Relaxed structures: In2GaFeTe6

In In2GaFeTe6, every Fe atom was replaced by B, Sc, Y or Tl. Each began in the structure of In2GaFeTe6, and the atoms and the lattice relaxed within its symmetry.

In2GaFeTe6 (P-6m2), spin-polarized, unstable to distortion according to a learned potential, relaxed in PBEsol (VASP):
{"group": "P-6m2", "cell": {"a": 4.431, "c": 17.389}, "sites": [["Fe", "1a", 0, 0, 0], ["Ga", "1d", "1/3", "2/3", 0.5], ["In", "2i", "2/3", "1/3", 0.2421], ["Te", "1e", "2/3", "1/3", 0], ["Te", "1f", "2/3", "1/3", 0.5], ["Te", "2g", 0, 0, 0.1464], ["Te", "2h", "1/3", "2/3", 0.3285]]}

In2GaTlTe6 (P-6m2), held on the lattice of In2GaFeTe6, relaxed in PBEsol (VASP):
{"group": "P-6m2", "cell": {"a": 4.431, "c": 17.389}, "sites": [["Ga", "1d", "1/3", "2/3", 0.5], ["In", "2i", "2/3", "1/3", 0.257], ["Te", "1e", "2/3", "1/3", 0], ["Te", "1f", "2/3", "1/3", 0.5], ["Te", "2g", 0, 0, 0.174], ["Te", "2h", "1/3", "2/3", 0.3438], ["Tl", "1a", 0, 0, 0]]}
